Relaxed structures: GeSiO4

One point defect at a time was put into GeSiO4: Ge vacancy; Si-on-Ge antisite. The perfect cell has 48 atoms. Its lattice was held, and the atoms relaxed.

A neutral Ge vacancy in GeSiO4 (Pmn21), 48-atom cell, spin-polarized, relaxed in PBEsol:
47
Lattice="-5.5626 0 -4.3017 5.5626 0 -4.3017 0 -8.6513 0" pbc="T T T"
O 0 -4.524 -7.282
O 0 -0.281 -7.27
Si -1.395 -5.363 -6.465
Si 1.395 -5.363 -6.465
Ge -1.369 -1.121 -6.44
Ge 1.369 -1.121 -6.44
O -2.814 -6.143 -5.646
O 0 -6.137 -5.645
O 2.814 -6.143 -5.646
O -2.765 -2.041 -5.582
O 2.765 -2.041 -5.582
O 0 -2.042 -5.535
O -4.179 -8.439 -5.165
O 4.179 -8.439 -5.165
O -1.415 -8.369 -5.127
O 1.415 -8.369 -5.127
O -4.179 -4.115 -5.147
O -1.401 -4.118 -5.149
O 1.401 -4.118 -5.149
O 4.179 -4.115 -5.147
Ge -2.906 -7.503 -4.292
Ge 0 -7.516 -4.295
Ge 2.906 -7.503 -4.292
Si -2.779 -3.301 -4.307
Si 0 -3.295 -4.307
Si 2.779 -3.301 -4.307
O -4.172 -2.504 -3.52
O -1.401 -2.494 -3.512
O 1.401 -2.494 -3.512
O 4.172 -2.504 -3.52
O -4.146 -6.581 -3.359
O -1.4 -6.64 -3.419
O 1.4 -6.64 -3.419
O 4.146 -6.581 -3.359
O -2.766 -4.526 -2.986
O 0 -4.512 -3.035
O 2.766 -4.526 -2.986
O -2.797 -0.273 -3
O 0 -0.297 -3.012
O 2.797 -0.273 -3
Si -1.364 -5.364 -2.166
Si 1.364 -5.364 -2.166
Ge -1.393 -1.13 -2.12
Ge 1.393 -1.13 -2.12
O 0 -6.122 -1.41
O 0 -2.05 -1.283
Si 0 -3.305 -0.004

A neutral Si-on-Ge antisite in GeSiO4 (Pmn21), 48-atom cell, relaxed in PBEsol:
48
Lattice="-5.5626 0 -4.3017 5.5626 0 -4.3017 0 -8.6513 0" pbc="T T T"
O 0 -4.538 -7.292
O 0 -0.22 -7.321
Si -1.383 -5.357 -6.466
Si 1.383 -5.357 -6.466
Ge -1.385 -1.126 -6.464
Ge 1.385 -1.126 -6.464
O -2.773 -6.164 -5.671
O 2.773 -6.164 -5.671
O 0 -6.146 -5.656
O -2.781 -1.994 -5.56
O 0 -1.994 -5.574
O 2.781 -1.994 -5.56
O -1.401 -8.373 -5.142
O 1.401 -8.373 -5.142
O -4.247 -8.349 -5.112
O 4.247 -8.349 -5.112
O -4.17 -4.112 -5.143
O -1.389 -4.104 -5.146
O 1.389 -4.104 -5.146
O 4.17 -4.112 -5.143
Ge -2.807 -7.504 -4.301
Ge 0 -7.506 -4.3
Ge 2.807 -7.504 -4.301
Si -2.778 -3.304 -4.303
Si 0 -3.305 -4.301
Si 2.778 -3.304 -4.303
O -4.171 -2.496 -3.514
O -1.39 -2.506 -3.506
O 1.39 -2.506 -3.506
O 4.171 -2.496 -3.514
O -4.244 -6.664 -3.443
O 4.244 -6.664 -3.443
O -1.398 -6.648 -3.409
O 1.398 -6.648 -3.409
O -2.788 -4.563 -2.998
O 0 -4.567 -2.978
O 2.788 -4.563 -2.998
O -2.775 -0.257 -2.982
O 0 -0.282 -3.002
O 2.775 -0.257 -2.982
Si -1.387 -5.368 -2.141
Si 1.387 -5.368 -2.141
Ge -1.386 -1.135 -2.135
Ge 1.386 -1.135 -2.135
O 0 -6.193 -1.319
O 0 -2.019 -1.263
Si 0 -7.505 0.001
Si 0 -3.304 -0.002
